Relaxed structures from a DFT study of interstitial Si in GaAs (F-43m)

They can include metastable forms and reference structures, such as a clean host or a free molecule. Learned potentials proposed many of the starting structures, and made any amorphous part.

A periodic cell (As27Ga27Si, charge -1, net moment 1 μB), relaxed in DD-RSH-CAM:
55
Lattice="-8.502 0 8.502 0 8.502 8.502 -8.502 8.502 0" pbc="T T T"
Ga -2.846 2.852 0.01
Ga -5.691 5.701 0.018
Si -7.819 9.464 2.137
Ga -5.658 2.854 2.849
Ga -2.867 5.688 2.848
Ga -11.296 8.495 2.829
Ga -5.715 8.472 2.922
As -9.792 9.94 4.112
As -4.22 4.236 4.274
As -7.071 6.978 4.316
Ga -11.21 11.258 5.54
Ga -8.498 8.501 5.614
Ga -8.506 2.815 5.7
Ga -5.663 5.609 5.7
Ga -11.342 5.679 5.677
Ga -14.178 8.533 5.737
Ga -2.852 8.504 5.681
Ga -8.522 14.182 5.704
As -12.643 9.993 6.976
As -7.139 4.29 7.108
As -9.941 7.146 7.064
As -4.269 7.077 7.094
As -7.107 9.927 7.068
As -9.951 12.734 7.053
Ga -5.512 3.053 8.383
Ga -2.885 5.601 8.487
Ga -8.531 5.757 8.493
Ga -11.384 8.533 8.498
Ga -5.668 8.537 8.496
Ga -8.518 11.357 8.488
Ga -0.122 8.448 8.567
As -14.634 9.388 8.941
As -9.965 4.349 9.885
As -7.094 7.141 9.928
As -9.932 9.933 9.911
As -4.241 9.925 9.939
As -7.091 12.745 9.923
As -10.014 15.461 9.906
As -12.757 7.09 9.96
As -12.761 12.803 9.999
Ga -8.405 3.101 11.242
Ga -8.519 14.148 11.347
Ga -5.658 5.771 11.374
Ga -8.524 8.537 11.361
Ga -11.349 11.32 11.351
As -9.931 7.096 12.767
As -12.781 9.925 12.771
As -7.075 9.931 12.774
As -9.931 12.734 12.781
As -15.552 12.859 12.797
As -12.735 15.653 12.793
Ga -14.182 11.36 14.179
As -9.94 9.917 15.617
As -12.77 12.782 15.605
As -15.646 15.59 15.601

A periodic cell (As27Ga27Si, charge -2), relaxed in DD-RSH-CAM:
55
Lattice="-8.502 0 8.502 0 8.502 8.502 -8.502 8.502 0" pbc="T T T"
Ga -2.843 2.847 0.012
Ga -5.697 5.67 0.048
Ga -8.577 8.493 0.136
Ga -11.304 8.479 2.828
Ga -5.676 2.844 2.854
Ga -2.851 5.62 2.886
Ga -5.745 8.396 2.989
As -9.682 9.894 4.019
As -4.232 4.209 4.302
As -7.11 6.921 4.371
Ga -11.055 11.287 5.404
Ga -5.686 5.577 5.738
Ga -11.34 5.715 5.702
Ga -8.544 8.446 5.655
Ga -2.847 8.504 5.689
Ga -5.684 11.347 5.687
Ga -5.675 0.091 5.757
Ga -8.463 14.214 5.761
As -12.527 10.064 6.787
As -9.943 12.753 7.04
As -7.198 4.289 7.121
As -4.279 7.072 7.095
As -10.061 7.229 7.145
As -7.13 9.908 7.067
Ga -5.462 3.062 8.222
Ga -2.89 5.606 8.497
Ga -8.597 5.793 8.469
Ga -5.691 8.525 8.502
Ga -8.551 11.338 8.482
Ga -11.662 8.67 8.612
As -14.314 9.42 8.884
As -9.939 4.32 9.902
As -7.134 7.138 9.929
As -9.984 9.935 9.906
As -4.252 9.916 9.938
As -7.131 12.726 9.932
As -12.802 12.796 9.95
As -10.01 15.466 9.902
As -12.772 6.998 10.042
Si -16.044 9.56 10.472
Ga -8.314 3.084 11.204
Ga -11.415 11.313 11.335
Ga -5.656 5.779 11.352
Ga -8.575 8.533 11.359
Ga -8.558 14.133 11.368
As -9.928 7.065 12.795
As -12.801 9.895 12.788
As -7.118 9.933 12.77
As -9.997 12.726 12.78
As -15.538 12.871 12.807
As -12.76 15.66 12.798
Ga -8.551 11.322 14.195
As -9.932 9.896 15.636
As -12.771 12.778 15.609
As -15.602 15.645 15.662

A periodic cell (As27Ga27Si, charge +1, net moment 1 μB), relaxed in DD-RSH-CAM:
55
Lattice="-8.502 0 8.502 0 8.502 8.502 -8.502 8.502 0" pbc="T T T"
Ga -5.663 5.644 0.02
Ga -8.485 5.646 2.839
Ga -5.696 8.495 2.806
Ga -2.926 5.729 2.938
Ga -11.318 8.465 2.862
Ga -8.498 11.308 2.902
As -7.085 7.081 4.244
As -4.231 4.202 4.271
As -9.917 9.885 4.279
Ga -5.564 5.727 5.58
Ga -2.915 8.417 5.59
Ga -14.146 8.47 5.689
Ga -8.482 8.487 5.681
Ga -11.303 11.312 5.7
Ga -5.671 11.312 5.675
Ga -8.49 14.142 5.691
As -6.978 4.264 7.027
As -9.938 7.093 7.068
As -4.235 7.064 7.117
As -12.724 9.887 7.087
As -7.078 9.903 7.098
As -9.899 12.735 7.105
Si -8.797 3.146 8.215
Ga -8.518 5.75 8.489
Ga -11.323 8.489 8.523
Ga -5.674 8.487 8.508
Ga -14.105 11.309 8.504
Ga -8.489 11.317 8.517
Ga -2.952 11.31 8.511
Ga -11.314 14.142 8.516
Ga -8.487 16.92 8.515
As -12.761 7.083 9.919
As -7.063 7.07 9.941
As -15.605 9.922 9.901
As -9.906 9.904 9.929
As -12.742 12.745 9.931
As -7.076 12.733 9.931
As -9.913 15.557 9.941
As -9.979 4.262 10.032
As -4.262 9.863 9.961
Ga -8.495 8.487 11.331
Ga -11.33 11.313 11.332
Ga -5.666 11.316 11.335
Ga -14.154 14.147 11.353
As -12.774 9.918 12.731
As -7.042 9.867 12.741
As -9.924 12.746 12.739
As -9.889 7.066 12.769
As -15.575 12.745 12.767
As -12.74 15.559 12.772
Ga -8.495 11.307 14.057
Ga -11.323 14.138 14.181
As -9.954 9.803 15.558
As -12.767 12.75 15.58
As -15.562 15.552 15.593

A periodic cell (As27Ga27Si, charge +4), relaxed in DD-RSH-CAM:
55
Lattice="-8.502 0 8.502 0 8.502 8.502 -8.502 8.502 0" pbc="T T T"
Ga -0.02 2.835 2.819
Ga -5.484 2.846 2.86
Ga -7.927 5.635 2.862
Ga -11.335 8.375 3.169
As -4.054 4.226 4.246
As -9.827 9.895 4.291
As -6.881 7.159 4.393
Ga -8.31 3.144 5.336
Ga -5.746 0.106 5.722
Ga -5.486 5.597 5.651
Ga -11.367 5.735 5.696
Ga -0.039 5.69 5.662
Ga -8.452 8.496 5.735
Ga -11.246 11.289 5.717
As -7.029 4.335 7.045
As -9.903 7.091 7.077
As -12.724 9.912 7.084
As -7.015 9.915 7.107
As -9.851 12.737 7.113
As -4.107 7.095 7.195
Si -8.441 0.251 8.267
Ga -5.726 2.775 8.403
Ga -11.238 2.949 8.442
Ga -14.105 5.728 8.497
Ga -8.475 5.711 8.475
Ga -11.3 8.511 8.485
Ga -5.675 8.483 8.537
Ga -8.468 11.292 8.506
Ga -11.359 13.89 8.606
Ga -2.352 8.291 8.685
As -6.878 12.626 9.826
As -9.853 4.284 9.902
As -12.69 7.101 9.901
As -7.086 7.089 9.925
As -4.019 9.755 9.897
As -15.643 9.872 9.877
As -9.911 9.932 9.902
As -12.924 12.651 9.939
As -10.005 15 10.508
Ga -11.262 5.703 11.298
Ga -14.102 8.489 11.292
Ga -8.5 8.525 11.292
Ga -11.376 11.307 11.257
Ga -5.739 5.655 11.353
As -10.072 13 12.492
As -7.02 9.955 12.626
As -9.886 7.119 12.734
As -12.77 9.966 12.741
As -15.626 12.747 12.774
As -12.935 15.559 12.882
Ga -11.276 8.565 14.08
Ga -14.186 11.356 14.165
As -9.75 10.172 15.34
As -12.76 12.766 15.556
As -15.665 15.645 15.63

A periodic cell (As27Ga27Si, charge +3, net moment 1 μB), relaxed in DD-RSH-CAM:
55
Lattice="-8.502 0 8.502 0 8.502 8.502 -8.502 8.502 0" pbc="T T T"
Ga -5.514 2.872 2.837
Ga -8.195 5.573 2.923
Ga -11.4 8.427 3.143
As -4.082 4.246 4.238
As -6.958 7.131 4.312
As -9.848 9.903 4.278
Ga -8.242 3.021 5.441
Ga -5.524 5.641 5.627
Ga -5.7 0.049 5.738
Ga -11.284 5.683 5.684
Ga -0.042 5.695 5.654
Ga -8.449 8.495 5.706
Ga -11.26 11.306 5.701
As -6.972 4.319 7.075
As -9.88 7.095 7.083
As -4.111 7.139 7.14
As -12.707 9.91 7.087
As -7.033 9.936 7.08
As -9.867 12.749 7.11
Si -8.48 0.269 8.247
Ga -5.688 2.765 8.449
Ga -11.233 2.965 8.404
Ga -14.138 5.735 8.508
Ga -8.441 5.706 8.47
Ga -11.283 8.513 8.492
Ga -5.669 8.508 8.499
Ga -8.46 11.315 8.506
Ga -11.424 13.914 8.555
Ga -2.316 8.242 8.782
As -4.035 9.815 9.845
As -9.855 4.297 9.887
As -12.697 7.109 9.895
As -7.045 7.092 9.912
As -15.659 9.874 9.866
As -9.882 9.928 9.905
As -6.948 12.692 9.865
As -12.871 12.63 9.977
As -10.192 15.07 10.446
Ga -8.53 2.842 11.311
Ga -11.268 5.71 11.293
Ga -14.129 8.488 11.285
Ga -8.457 8.524 11.291
Ga -11.286 11.328 11.316
Ga -5.707 5.652 11.352
As -6.951 9.91 12.644
As -9.877 7.13 12.717
As -12.768 9.97 12.711
As -9.89 12.802 12.699
As -15.622 12.753 12.762
As -12.88 15.518 12.896
Ga -11.265 8.591 14.065
Ga -14.169 11.363 14.152
As -9.745 10.173 15.331
As -12.768 12.799 15.55
As -15.682 15.655 15.63

A periodic cell (As27Ga27Si, charge +1, net moment 1 μB), relaxed in HSE06:
55
Lattice="-8.502 0 8.502 0 8.502 8.502 -8.502 8.502 0" pbc="T T T"
Ga -0.003 0.007 0.005
Ga -2.851 2.852 0.025
Ga -2.856 0.022 2.844
Ga -5.679 2.851 2.844
Ga -0.021 2.888 2.905
Ga -2.813 5.69 2.888
Ga -5.788 8.402 3.085
As -4.274 4.274 4.269
As -7.244 6.992 4.318
As -9.947 9.953 4.251
Ga -5.695 0.013 5.691
Ga -2.801 2.884 5.67
Ga -5.675 5.694 5.678
Ga -0.013 5.692 5.691
Ga -2.841 8.509 5.718
Ga -8.53 8.552 5.676
Ga -5.7 11.367 5.736
As -7.226 4.325 6.985
As -9.885 6.994 6.967
As -4.279 7.096 7.103
As -12.752 9.934 7.103
As -7.099 9.926 7.109
As -9.913 12.781 7.114
Ga -5.792 3.061 8.392
Ga -11.137 8.414 8.407
Ga -8.529 5.694 8.535
Ga -2.836 5.706 8.503
Ga -5.683 8.517 8.522
Ga -8.479 11.363 8.506
Ga -5.706 14.184 8.499
Si -13.125 9.567 9.608
As -9.932 4.271 9.941
As -12.776 7.097 9.923
As -7.101 7.099 9.929
As -9.869 9.906 9.892
As -4.268 9.938 9.933
As -12.802 12.824 9.902
As -7.091 12.775 9.939
As -9.938 15.621 9.927
As -15.594 9.931 9.952
Ga -11.51 11.185 11.203
Ga -8.608 14.109 11.312
Ga -5.699 5.709 11.367
Ga -8.491 8.513 11.359
As -10.064 12.67 12.645
As -9.919 7.126 12.785
As -7.092 9.949 12.773
As -15.588 12.788 12.8
As -12.776 15.621 12.768
As -12.815 9.907 12.851
Ga -8.606 11.335 14.099
Ga -11.39 14.114 14.102
As -9.929 9.946 15.617
As -12.764 12.777 15.62
As -15.601 15.608 15.6

A periodic cell (As27Ga27Si, charge +1, net moment 1 μB), relaxed in DD-RSH-CAM:
55
Lattice="-8.502 0 8.502 0 8.502 8.502 -8.502 8.502 0" pbc="T T T"
Ga -2.849 2.852 0.026
Ga -2.856 0.024 2.844
Ga -5.679 2.85 2.846
Ga -0.016 2.887 2.903
Ga -2.814 5.693 2.887
Ga -5.794 8.395 3.088
As -4.272 4.275 4.269
As -7.252 6.984 4.32
As -9.947 9.955 4.251
Ga -5.693 0.015 5.695
Ga -2.803 2.884 5.674
Ga -5.674 5.694 5.677
Ga -0.014 5.692 5.69
Ga -2.841 8.51 5.719
Ga -8.53 8.554 5.675
Ga -5.699 11.368 5.738
As -7.234 4.327 6.977
As -9.882 6.987 6.96
As -4.279 7.096 7.103
As -12.751 9.934 7.113
As -7.098 9.925 7.11
As -9.913 12.782 7.115
Ga -5.798 3.064 8.387
Ga -11.133 8.406 8.402
Ga -8.501 0.009 8.509
Ga -8.529 5.694 8.537
Ga -2.836 5.707 8.504
Ga -5.683 8.516 8.523
Ga -8.479 11.364 8.506
Ga -5.704 14.187 8.501
Si -13.12 9.573 9.611
As -9.931 4.271 9.943
As -12.776 7.107 9.924
As -7.101 7.099 9.929
As -9.871 9.905 9.889
As -4.268 9.938 9.933
As -12.805 12.824 9.9
As -7.088 12.775 9.939
As -9.937 15.624 9.927
As -15.585 9.93 9.953
Ga -11.513 11.182 11.2
Ga -8.611 14.105 11.308
Ga -5.698 5.71 11.367
Ga -8.491 8.514 11.359
As -10.071 12.664 12.637
As -9.92 7.128 12.785
As -12.818 9.905 12.85
As -7.091 9.949 12.774
As -15.585 12.789 12.801
As -12.775 15.624 12.769
Ga -8.611 11.333 14.095
Ga -11.392 14.109 14.098
As -9.928 9.945 15.619
As -12.762 12.778 15.623
As -15.601 15.608 15.6

A periodic cell (As27Ga27Si, charge +1, atomic moments summing to 0.5 μB), relaxed in r2SCAN:
55
Lattice="-8.502 0 8.502 0 8.502 8.502 -8.502 8.502 0" pbc="T T T"
Ga -8.494 8.492 0.003
Ga -0.007 2.808 2.809
Ga -2.899 5.686 2.835
Ga -5.686 8.481 2.813
As -4.257 4.239 4.244
As -7.115 7.075 4.211
As -9.929 9.911 4.235
Ga -5.664 5.687 5.601
Ga -8.503 8.502 5.638
Ga -2.895 8.489 5.605
Ga -5.723 11.309 5.64
Ga -2.842 2.821 5.654
Ga -0.028 5.652 5.65
Ga -11.188 5.47 5.811
As -7.097 4.24 7.05
As -9.897 7.121 7.106
As -4.263 7.072 7.06
As -12.765 9.916 7.069
As -7.106 9.896 7.072
As -9.936 12.738 7.068
Si -9.619 3.86 7.38
Ga -5.695 2.807 8.489
Ga -2.85 5.654 8.474
Ga -11.367 8.502 8.495
Ga -5.681 8.488 8.466
Ga -8.526 11.315 8.476
Ga -5.732 14.163 8.497
Ga -8.411 5.833 8.592
Ga -3.068 11.222 8.604
As -9.948 4.239 9.909
As -12.789 7.074 9.886
As -15.595 9.905 9.91
As -9.932 9.894 9.894
As -12.777 12.745 9.884
As -7.107 12.722 9.892
As -9.937 15.578 9.883
As -6.987 7.121 10.014
As -4.321 9.782 10.033
Ga -8.536 8.489 11.32
Ga -11.365 11.306 11.278
Ga -5.678 11.343 11.322
Ga -8.503 14.162 11.268
Ga -14.103 14.136 11.399
Ga -11.315 16.906 11.405
As -9.89 12.697 12.649
As -9.941 7.072 12.737
As -6.967 9.783 12.682
As -12.791 9.927 12.715
As -15.616 12.747 12.729
As -12.642 15.456 12.866
Ga -8.402 11.218 13.932
Ga -14.101 16.906 14.193
As -9.932 9.893 15.574
As -12.85 12.7 15.614
As -15.621 15.574 15.566
